Trigonal Mo4Se3Te5 from first principles

Mo4Se3Te5 was built from W4Se3Te5 (P3m1; itself made from WTe2 by substitution) by replacing W by Mo.

Structure relaxed by rev-vdW-DF2 in the program VASP. Also run on that structure: the hybrid HSE06@PBE (GPAW) and r2SCAN+rVV10 (VASP).

Computing times, on virtual CPUs of a shared server
Method | k-points | One run
rev-vdW-DF2 (VASP) | 12×12×1 | not given
r2SCAN+rVV10 (VASP) | 12×12×1 | not given
HSE06@PBE (GPAW) | 6×6×1 | 3.5 min on 4 CPUs
One run is the wall time to compute the 12-atom cell from scratch, at fixed geometry with those k-points, plus any analysis of its bands, orbitals and charges, which differs between methods.

The HSE06@PBE k-mesh misses a band edge, which was reached by a step of 0.09 eV along the rev-vdW-DF2 bands. Spin-orbit coupling is left out of the properties listed below, though the crystal holds Te. In rev-vdW-DF2, the conduction edge lies off the points of symmetry and was only roughly located, which at times puts the electron mass 10% or more off.

The crystal is trigonal (P3m1). Its primitive cell in POSCAR format:
Mo4Se3Te5
1.0
-1.7234 2.985 0
-1.7234 -2.985 0
0 0 27.2914
Se Te Mo
3 5 4
Direct
0.3333 0.6667 0.4418
0.3333 0.6667 0.9348
0.6667 0.3333 0.6883
0.6667 0.3333 0.0538
0.6667 0.3333 0.1893
0.3333 0.6667 0.3144
0.6667 0.3333 0.5609
0.3333 0.6667 0.8075
0.3333 0.6667 0.1217
0.6667 0.3333 0.3827
0.3333 0.6667 0.6292
0.6667 0.3333 0.8758

Property | Method and value
Band gap (eV) | rev-vdW-DF2 gives 0.47, HSE06@PBE gives 0.91, r2SCAN+rVV10 gives 0.57
Formation energy (eV/atom) | rev-vdW-DF2 gives −0.394
Volume per atom (Å³) | rev-vdW-DF2 gives 23.40
Harmonic-mean electron mass (m_e) | rev-vdW-DF2 gives 0.595
Harmonic-mean hole mass (m_e) | rev-vdW-DF2 gives 1.99

In rev-vdW-DF2 the gap is indirect; the valence edge is mainly Mo d and Se p; the conduction edge is mainly Mo d. In Quantum ESPRESSO, rev-vdW-DF2 gives a harmonic-mean hole mass of 1.83 m_e.